Hexagonal DyFePd4 from first principles

DyFePd4 was modelled from DyFeNi4 (P-6m2) by replacing Ni by Pd.

How was it computed?
Structure relaxed by PBEsol in the program VASP. Relaxed separately: the machine-learned potential PET-OMat-S.

Computing times, on virtual CPUs of a shared server
Method | k-points | One run
PBEsol (VASP) | 10×10×10 | 3.1 min on 16 CPUs
PET-OMat-S | n/a | under 1 s on 1 CPU
One run is the wall time to compute the 6-atom cell from scratch, at fixed geometry with those k-points, plus any analysis of its bands, orbitals and charges, which differs between methods.

A machine-learned potential finds that this structure, once disturbed, distorts and gains at least 49 meV per atom. The density of states is a broadened average over interpolated bands, and can be 20% or more from the value at the Fermi level itself. PBEsol: Without U the 4f levels lie too near the Fermi level. The spins were started parallel, and another order may lie lower.

Where are the atoms?
data_DyFePd4
_symmetry_space_group_name_H-M 'P-6m2'
_symmetry_Int_Tables_number 187
_cell_length_a 5.251
_cell_length_b 5.251
_cell_length_c 4.263
_cell_angle_alpha 90
_cell_angle_beta 90
_cell_angle_gamma 120
loop_
_atom_site_label
_atom_site_fract_x
_atom_site_fract_y
_atom_site_fract_z
Fe1 0 0 0
Pd1 0.3333 0.6667 0
Pd2 0.1646 0.3292 0.5
Dy1 0.6667 0.3333 0

What does the calculation predict?
Formation energy (eV/atom): PBEsol gives −0.336, PET-OMat-S gives −0.371
Spin moment per atom (μB): PBEsol gives 1.37
Volume per atom (Å³): PBEsol gives 16.97, PET-OMat-S gives 17.70
Bulk modulus (GPa): PET-OMat-S gives 129
Density of states at E_F (states/eV per atom): PBEsol gives 1.68

It has no band gap in PBEsol, and the states at the Fermi level are mainly Dy f and Pd d.

What is known of its stability?
At 0 K, PET-OMat-S finds it unstable, with imaginary vibration at the zone centre (down to 47i cm⁻¹).